Relaxed structures: Zr3Sn3N8

One point defect at a time was put into Zr3Sn3N8: N vacancy (next to 3 Sn and 1 Zr); Zr vacancy (6-fold site). The perfect cell has 28 atoms. Its lattice was held, and the atoms relaxed.

Zr3Sn3N8 (R-3m), relaxed in r2SCAN (VASP):
{"group": "R-3m", "cell": {"a": 6.423, "c": 15.86}, "sites": [["N", "6c", 0, 0, 0.2392], ["N", "18h", 0.0181, 0.509, 0.7524], ["Sn", "9d", 0, 0.5, 0.5], ["Zr", "3a", 0, 0, 0], ["Zr", "6c", 0, 0, 0.375]]}

A neutral N vacancy (next to 3 Sn and 1 Zr) in Zr3Sn3N8 (R-3m), 28-atom cell, relaxed in r2SCAN (VASP):
27
Lattice="-6.4229 0 0 -3.2114 5.5624 0 3.2114 1.8541 -10.5733" pbc="T T T"
Zr -3.211 1.854 -10.562
Zr -3.211 5.562 -9.94
N -3.211 3.615 -9.249
N -4.898 6.536 -9.249
N -1.525 6.536 -9.249
Sn -1.592 2.789 -7.934
Sn 1.592 2.789 -7.934
Sn 0 5.547 -7.934
N -3.211 1.854 -6.817
N 0 1.947 -6.627
N -4.897 4.589 -6.627
N -1.526 4.589 -6.627
Zr -3.211 5.562 -5.922
Zr -6.423 3.708 -5.274
Zr -3.211 1.854 -4.639
N -4.902 2.83 -3.932
N -1.521 2.83 -3.932
N -6.423 5.465 -3.932
N -3.211 5.562 -3.763
Sn -6.423 1.857 -2.642
Sn -8.026 4.634 -2.642
Sn -4.819 4.634 -2.642
N -6.423 3.708 -1.507
N -4.872 0.895 -1.359
N -1.551 0.895 -1.359
N -3.211 3.772 -1.359
Zr -3.211 1.854 -0.584

A neutral N vacancy (next to 3 Sn and 1 Zr) in Zr3Sn3N8 (R-3m), 28-atom cell, relaxed in PBEsol (VASP):
27
Lattice="-6.4045 0 0 -3.2023 5.5465 0 3.2023 1.8488 -10.5497" pbc="T T T"
Zr -3.202 1.849 -10.541
Zr -3.202 5.546 -9.924
N -3.202 3.608 -9.237
N -4.881 6.516 -9.237
N -1.524 6.516 -9.237
Sn -1.587 2.781 -7.917
Sn 1.587 2.781 -7.917
Sn 0 5.53 -7.917
N -3.202 1.849 -6.803
N 0 1.938 -6.606
N -4.88 4.578 -6.606
N -1.524 4.578 -6.606
Zr -3.202 5.546 -5.903
Zr -6.405 3.698 -5.26
Zr -3.202 1.849 -4.635
N -4.884 2.82 -3.932
N -1.52 2.82 -3.932
N -6.405 5.453 -3.932
N -3.202 5.546 -3.753
Sn -6.405 1.851 -2.635
Sn -8.003 4.621 -2.635
Sn -4.806 4.621 -2.635
N -6.405 3.698 -1.505
N -4.852 0.896 -1.346
N -1.552 0.896 -1.346
N -3.202 3.754 -1.346
Zr -3.202 1.849 -0.565

A neutral Zr vacancy (6-fold site) in Zr3Sn3N8 (R-3m), 28-atom cell, spin-polarized, relaxed in r2SCAN (VASP):
{"group": "R-3m", "cell": {"a": 6.423, "c": 31.72}, "sites": [["N", "6c", 0, 0, 0.1202], ["N", "6c", 0, 0, 0.3808], ["N", "18h", 0.0037, 0.5018, 0.6205], ["N", "18h", 0.0192, 0.5096, 0.1236], ["Sn", "18h", 0.0038, 0.5019, 0.7488], ["Zr", "3b", 0, 0, 0.5], ["Zr", "6c", 0, 0, 0.1879], ["Zr", "6c", 0, 0, 0.3141]]}

A neutral Zr vacancy (6-fold site) in Zr3Sn3N8 (R-3m), 28-atom cell, spin-polarized, relaxed in PBEsol (VASP):
{"group": "R-3m", "cell": {"a": 6.405, "c": 31.649}, "sites": [["N", "6c", 0, 0, 0.1207], ["N", "6c", 0, 0, 0.3807], ["N", "18h", 0.0012, 0.5006, 0.6199], ["N", "18h", 0.0199, 0.51, 0.1241], ["Sn", "18h", 0.0043, 0.5022, 0.7484], ["Zr", "3b", 0, 0, 0.5], ["Zr", "6c", 0, 0, 0.1881], ["Zr", "6c", 0, 0, 0.313]]}
